Trigonal BaLaAg2Sn2 from first principles

This crystal was derived from BaLaAu2Sn2 (P-3m1) by replacing Au by Ag.

How was it computed?
The DFT code relaxed the cell in PBEsol, with the DFT code's soft PAW datasets, plane waves to 420 eV, Gaussian smearing of 0.1 eV. A copy was also relaxed with the machine-learned potential MACE-MPA-0.

Computing times, on virtual CPUs of a shared AMD EPYC server
Method | k-points | One run
PBEsol | 10×10×5 | 48 s on 1 CPU
r2SCAN | 10×10×5 | 65 s on 1 CPU
HSE06 | 8×8×4 | 47 s on 6 CPUs
MACE-MPA-0 | n/a | under 1 s on 1 CPU
One run is the wall time to compute the 6-atom cell from scratch, at fixed geometry with those k-points, plus any analysis of its bands, orbitals and charges, which differs between methods.

The plasma energy is the unscreened one, from the bands' slopes on the Fermi surface, which was sampled on a fine grid of its own, and not on the k-mesh. It is not the plasmon's energy, which is shifted by transitions between bands. Among metals that have been measured, Drude fits to optical data mostly come within 10% of such values for simple and noble metals. They are up to about 40% lower for transition metals and their compounds, and lower still for strongly correlated ones. The mean over directions is a root mean square. The resistivity is only the part that phonons cause in a perfect, ordered crystal, by the Boltzmann equation with harmonic phonons and no thermal expansion. In tests, half of 74 compounds measured 1.1 to 2 times r2SCAN's value, or 1.2 to 2.1 times PBEsol's, in part from their defects. A quarter measured more, carbides often several times as much, and a few about a third less than was computed. The mean over directions is the inverse of the mean conductivity, and is near a polycrystal's value.

Where are the atoms?
The crystal is trigonal (P-3m1). Its primitive cell in POSCAR format:
BaLaAg2Sn2
1.0
4.879 0 0
-2.4395 4.2253 0
0 0 8.1832
Sn Ba La Ag
2 1 1 2
Direct
0.3333 0.6667 0.709
0.6667 0.3333 0.291
0 0 0
0 0 0.5
0.3333 0.6667 0.3006
0.6667 0.3333 0.6994

What is known of its stability?
At 0 K, PBEsol finds no imaginary vibration in a supercell of 108 atoms.

What does the calculation predict?
Formation energy (eV/atom): PBEsol gives −0.610, MACE-MPA-0 gives −0.597
Volume per atom (Å³): PBEsol gives 28.12, MACE-MPA-0 gives 29.65
Resistivity from phonons at 300 K (mean over directions), in μΩ cm: PBEsol gives 45.9
Drude plasma energy (mean over directions), in eV: PBEsol gives 2.66

It has no band gap in PBEsol. It has none in HSE06 either.